Crystal record: Sn2MgO2Cl2 (C2/m)

Sn2MgO2Cl2 was modelled from Sn2ZnO2Cl2 (C2/m) by replacing Zn by Mg.

How was it computed?
Structure relaxed by r2SCAN+rVV10 in a DFT program. Also run on that structure: the hybrid HSE06 and the hybrid HISS. Relaxed separately: rVV10.

Computing times, on virtual CPUs of a shared AMD EPYC server
Method | k-points | One run
r2SCAN+rVV10 | 11×11×11 | 1.7 min on 2 CPUs
rVV10 | 11×11×11 | 3 min on 1 CPU
r2SCAN | 11×11×11 | 77 s on 2 CPUs
HSE06 | 6×6×6 | 35 s on 4 CPUs
HISS | 6×6×6 | 40 s on 4 CPUs
One run is the wall time to compute the 7-atom cell from scratch, at fixed geometry with those k-points, plus any analysis of its bands, orbitals and charges, which differs between methods.

HISS is a doubly range-separated hybrid on PBE, with exact exchange only at middle range.

What does the calculation predict?
Property | r2SCAN+rVV10 | HSE06 | rVV10 | HISS
Band gap (eV) | 2.48 | 2.96 | 2.08 | 3.31
Formation energy (eV/atom) | −1.816 | n/a | −1.799 | n/a
Volume per atom (Å³) | 19.60 | n/a | 20.07 | n/a
Harmonic-mean electron mass (m_e) | 0.453 | n/a | 0.423 | n/a
Harmonic-mean hole mass (m_e) | 0.83 | n/a | 0.96 | n/a
Highest TO phonon at Γ (cm⁻¹) | 497 | n/a | 479 | n/a

In r2SCAN+rVV10 the gap is indirect; the valence edge is mainly Sn s and O p; the conduction edge is mainly Sn p.

What is known of its stability?
At 0 K, r2SCAN+rVV10 finds no imaginary vibration at the zone centre.

Where are the atoms?
Monoclinic, C2/m (No. 12), with a = 11.926 Å, b = 3.547 Å, c = 7.904 Å, β = 124.8°
O 4i (0.1882, 0, 0.054)
Cl 4i (0.5779, 0, 0.270)
Mg 2a (0, 0, 0)
Sn 4i (0.1851, 0, 0.774)

Mg has 4 Cl at 2.51 and 2 O at 2.03 Å; Sn has 3 O at 2.19 to 2.22 Å.